Monoclinic Zn3HgV4O14 from first principles

Zn3HgV4O14 was modelled from Zn2V2O7 (C2/m) by replacing 25% of the Zn by Hg in an ordered pattern.

Method
The geometry is from r2SCAN (VASP, 520 eV cutoff) under symmetry constraints. Single-point runs followed with the hybrid HSE06 (VASP). Values from PBEsol (VASP) follow a separate relaxation.

Computing times, on virtual CPUs of a shared Intel Xeon server
Method | k-points | One run
r2SCAN (VASP) | 3×3×3 | not given
PBEsol (VASP) | 3×3×3 | not given
HSE06 (VASP) | 2×2×2 | not given
PBEsol+DMFT (w2dynamics) | 6×6×6 | 14 min on 16 CPUs
One run is the wall time to compute the 22-atom cell from scratch, at fixed geometry with those k-points, plus any analysis of its bands, orbitals and charges, which differs between methods. DMFT's k-points and times are for primitive cells, which can have fewer atoms, and one run covers its bands and all the iterations of its loop.

A machine-learned potential finds that this structure, once disturbed, distorts and gains at least 12 meV per atom. Spin-orbit coupling is left out of the properties listed below, though the crystal holds Hg. Optical values are for the mean permittivity over polarisations, from direct transitions, broadened by 0.1 eV or more, and lack excitons, local fields and phonons. They have a k-mesh of their own (4×4×4), which can leave them a few per cent off. For HSE06 they come from the transitions of r2SCAN, all moved by the difference between the direct gaps, which can jump by a few tenths of an eV where that gap changes its k-point or its bands. The onset of absorption is not the band gap. In tests on known crystals, it was typically 23% too low in PBEsol and 8% too low in r2SCAN, but 9% too high with the hybrid HSE06. In tests on transparent crystals, the index at 589 nm was typically 11% too high in PBEsol and 6% too high in r2SCAN, and 3 or 4% off with the hybrid HSE06.

Structure
data_Zn3HgV4O14
_symmetry_space_group_name_H-M 'C2'
_symmetry_Int_Tables_number 5
_cell_length_a 10.478
_cell_length_b 8.543
_cell_length_c 6.885
_cell_angle_alpha 90
_cell_angle_beta 113.8
_cell_angle_gamma 90
loop_
_atom_site_label
_atom_site_fract_x
_atom_site_fract_y
_atom_site_fract_z
O1 0.2692 0.038 0.2723
O2 0.1388 0.4848 0.0451
O3 0.1405 0.0059 0.5489
O4 0.0995 0.1569 0.8767
O5 0.1001 0.6613 0.3283
O6 0.1095 0.3327 0.3945
O7 0.3785 0.3347 0.0626
V1 0.2913 0.5036 0.0043
V2 0.3015 0.0034 0.5388
Hg1 0 0.7937 0.5
Zn1 0 0.303 0
Zn2 0 0.1853 0.5
Zn3 0 0.6754 0

Properties
Property | r2SCAN | HSE06 | PBEsol
Band gap (eV) | 2.26 | 3.40 | 1.86
Formation energy (eV/atom) | −2.123 | n/a | −1.963
Volume per atom (Å³) | 12.82 | n/a | 12.67
Onset of strong absorption (10 per μm), in eV | 2.86 | 3.87 | 2.37
Reflectance at 589 nm (%) | 18.8 | 14.7 | 25.5

In r2SCAN the gap is indirect; the valence edge is mainly O p; the conduction edge is mainly V d. Dynamical mean-field theory (PBEsol+DMFT in w2dynamics; U = 5.8 eV and J = 0.64 eV on V d; a static U of 8 eV on O p) describes the paramagnet at 600 K. Such results depend on U and J, and a gap is typically 0.6 eV off. The paramagnet is an insulator, whose states are 5% V d just below the gap and 76% just above. It has a gap of about 2.2 eV and no large unscreened d moment.